Computed properties of LaAg2ZnIn (Cmcm)

This crystal was built from LaAg2Zn2 (I4/mmm) by replacing 50% of the Zn by In in an ordered pattern.

Method
PBEsol: plane-wave DFT (our DFT code), gave the structure
HSE06: hybrid DFT (our DFT code), relaxed for itself
PET-OMAD-S: machine-learned potential, relaxed for itself

Computing times, on virtual CPUs of a shared AMD EPYC server
Method | k-points | One run
PBEsol (our DFT code) | 8×8×8 | 1.8 min on 1 CPU
r2SCAN (our DFT code) | 8×8×8 | 53 s on 2 CPUs
HSE06 (our DFT code) | 8×8×8 | 66 s on 16 CPUs
PET-OMAD-S | n/a | under 1 s on 1 CPU
One run is the wall time to compute the 10-atom cell from scratch, at fixed geometry with those k-points, plus any analysis of its bands, orbitals and charges, which differs between methods.

The cell's proportions changed by 26% as it relaxed. A machine-learned potential finds that this structure, once disturbed, distorts and gains at least 27 meV per atom. HSE06 tends to make a metal's bands too wide and its moments too large, so a GGA is often nearer to measurement. The density of states is a broadened average over interpolated bands, and can be 20% or more from the value at the Fermi level itself.

Properties
Property | PBEsol | HSE06 | PET-OMAD-S
Formation energy (eV/atom) | −0.273 | −0.316 | −0.259
Volume per atom (Å³) | 22.08 | 23.21 | 22.13
Density of states within 0.4 eV of E_F (states/eV per atom) | 0.66 | 0.47 | n/a

It has no band gap in PBEsol. It has none in HSE06 either. GAM in the program VASP has no result, as its relaxation didn't settle in 14 steps. r2SCAN-L in the program VASP has no result, as it failed a test of convergence.

Stability
At 0 K, PBEsol finds it unstable, with imaginary vibration at the zone centre (down to 35i cm⁻¹).

Structure
The crystal is orthorhombic (Cmcm). Its primitive cell in extended XYZ format, in Å:
10
Lattice="4.7469 4.7469 0 4.7322 -4.7322 0 -2.3734 -2.3734 -4.9143" pbc="T T T"
In 2.373 2.373 -1.266
In 4.74 0.007 -3.648
Zn 2.366 -2.366 -1.267
Zn 0 0 -3.647
Ag 2.262 -0.104 -2.457
Ag 2.47 -4.628 -2.457
Ag 0.104 -2.262 -2.457
Ag 4.628 -2.47 -2.457
La 2.373 2.373 -4.913
La 4.74 0.007 -0.001